Relaxed structures: Sr4Au4AsPBi2

In Sr4Au4AsPBi2, every Sr atom was replaced by Ca, Ba or Eu. Each began in the structure of Sr4Au4AsPBi2, and the atoms and the lattice relaxed within its symmetry.

Ca4Au4AsPBi2 (P3m1), unstable to distortion according to a learned potential, relaxed in PBEsol (VASP):
{"group": "P3m1", "cell": {"a": 4.572, "c": 15.169}, "sites": [["As", "1b", "1/3", "2/3", 0.1378], ["Au", "1b", "1/3", "2/3", 0.3342], ["Au", "1b", "1/3", "2/3", 0.8277], ["Au", "1c", "2/3", "1/3", 0.1026], ["Au", "1c", "2/3", "1/3", 0.6085], ["Bi", "1c", "2/3", "1/3", 0.3898], ["Bi", "1c", "2/3", "1/3", 0.8859], ["Ca", "1a", 0, 0, 0.0004], ["Ca", "1a", 0, 0, 0.2391], ["Ca", "1a", 0, 0, 0.5051], ["Ca", "1a", 0, 0, 0.7359], ["P", "1b", "1/3", "2/3", 0.6395]]}

Ba4Au4AsPBi2 (P-6m2), relaxed in PBEsol (VASP):
{"group": "P-6m2", "cell": {"a": 4.697, "c": 18.122}, "sites": [["As", "1a", 0, 0, 0], ["Au", "1c", "1/3", "2/3", 0], ["Au", "1d", "1/3", "2/3", 0.5], ["Au", "2g", 0, 0, 0.2502], ["Ba", "2i", "2/3", "1/3", 0.1192], ["Ba", "2i", "2/3", "1/3", 0.3847], ["Bi", "2h", "1/3", "2/3", 0.2524], ["P", "1b", 0, 0, 0.5]]}

Ca4Au4AsPBi2 (P3m1), held on the lattice of Sr4Au4AsPBi2, relaxed in r2SCAN (VASP):
{"group": "P3m1", "cell": {"a": 4.663, "c": 17.32}, "sites": [["As", "1b", "1/3", "2/3", 0.1199], ["Au", "1b", "1/3", "2/3", 0.3451], ["Au", "1b", "1/3", "2/3", 0.8453], ["Au", "1c", "2/3", "1/3", 0.1138], ["Au", "1c", "2/3", "1/3", 0.6173], ["Bi", "1c", "2/3", "1/3", 0.3786], ["Bi", "1c", "2/3", "1/3", 0.8755], ["Ca", "1a", 0, 0, 0.0046], ["Ca", "1a", 0, 0, 0.2398], ["Ca", "1a", 0, 0, 0.5115], ["Ca", "1a", 0, 0, 0.7358], ["P", "1b", "1/3", "2/3", 0.6193]]}

Ca4Au4AsPBi2 (P3m1), held on the lattice of Sr4Au4AsPBi2, relaxed in PBEsol (VASP):
{"group": "P3m1", "cell": {"a": 4.622, "c": 17.007}, "sites": [["As", "1b", "1/3", "2/3", 0.124], ["Au", "1b", "1/3", "2/3", 0.3423], ["Au", "1b", "1/3", "2/3", 0.8424], ["Au", "1c", "2/3", "1/3", 0.1103], ["Au", "1c", "2/3", "1/3", 0.6156], ["Bi", "1c", "2/3", "1/3", 0.3806], ["Bi", "1c", "2/3", "1/3", 0.8777], ["Ca", "1a", 0, 0, 0.0048], ["Ca", "1a", 0, 0, 0.2395], ["Ca", "1a", 0, 0, 0.5115], ["Ca", "1a", 0, 0, 0.7353], ["P", "1b", "1/3", "2/3", 0.6224]]}
